CuGeF4 (C2/c)

This crystal was modelled from MnGeF4 (C2/c) by replacing Mn by Cu.

Method
PBEsol: plane-wave DFT (our DFT code), gave the structure
HSE06: hybrid DFT (our DFT code), at the PBEsol geometry
PBEsol+U: local-orbital DFT (SIESTA; U = 5 eV on Cu 3d, U = 4.5 eV on Mn 3d), at the PBEsol geometry

Computing times, on virtual CPUs of a shared AMD EPYC server
Method | k-points | One run
PBEsol (our DFT code) | 5×5×7 | 74 s on 1 CPU
PBEsol+U (SIESTA) | 5×5×7 | not given
r2SCAN (VASP) | 5×5×7 | not given
PBE0 (our DFT code) | 3×3×4 | 74 s on 2 CPUs
HSE06 (our DFT code) | 3×3×4 | 71 s on 2 CPUs
PBEsol+DMFT (w2dynamics) | 8×8×8 | not given
One run is the wall time to compute the 12-atom cell from scratch, at fixed geometry with those k-points, plus any analysis of its bands, orbitals and charges, which differs between methods. Semilocal runs correct the energies, forces and stresses of HSE06 (our DFT code) for a coarse k-mesh, and a single run's time leaves them out. DMFT's k-points and times are for primitive cells, which can have fewer atoms, and one run covers its bands and all the iterations of its loop.

A machine-learned potential finds that this structure, once disturbed, distorts and gains at least 51 meV per atom. The HSE06 k-mesh is coarse, which can put its gap about 0.1 eV off. Bulk CuGeF4 was computed with parallel spins. At its relaxed geometry under PBEsol, the lower of two antiparallel starts ends within 15 meV per magnetic atom, so the true order is left open.

Properties
Band gap (eV): PBEsol gives 0.03, HSE06 gives 2.76, PBEsol+U gives 1.06
Formation energy (eV/atom): PBEsol gives −1.687
Spin moment per atom (μB): PBEsol gives 0.17, HSE06 gives 0.17, PBEsol+U gives 0.17
Volume per atom (Å³): PBEsol gives 13.05

The PBEsol gap is so narrow that the bands may be crossed or inverted. PBE0 typically makes a semiconductor's gap 0.5 eV too wide. The hybrid PBE0 in our DFT code disagrees on the band gap, giving 3.54 eV. Dynamical mean-field theory (PBEsol+DMFT in w2dynamics; U = 9.4 eV and J = 0.98 eV on Cu d; a static U of 12 eV on F p) describes the paramagnet at 600 K. Such results depend on U and J, and a gap is typically 0.6 eV off. The paramagnet is an insulator, whose states are 6% Cu d just below the gap and 96% just above. It has a gap of about 4.3 eV and unscreened d moments of up to 1.0 μB.

Stability
At 0 K, PBEsol finds it unstable, with imaginary vibration at the zone centre (down to 121i cm⁻¹).

Structure
data_CuGeF4
_symmetry_space_group_name_H-M 'C2/c'
_symmetry_Int_Tables_number 15
_cell_length_a 7.107
_cell_length_b 11.169
_cell_length_c 5.088
_cell_angle_alpha 90
_cell_angle_beta 129.14
_cell_angle_gamma 90
loop_
_atom_site_label
_atom_site_fract_x
_atom_site_fract_y
_atom_site_fract_z
F1 0.1421 0.2097 0.6152
F2 0.2254 0.0466 0.2192
Cu1 0 0.0644 0.75
Ge1 0 0.3362 0.25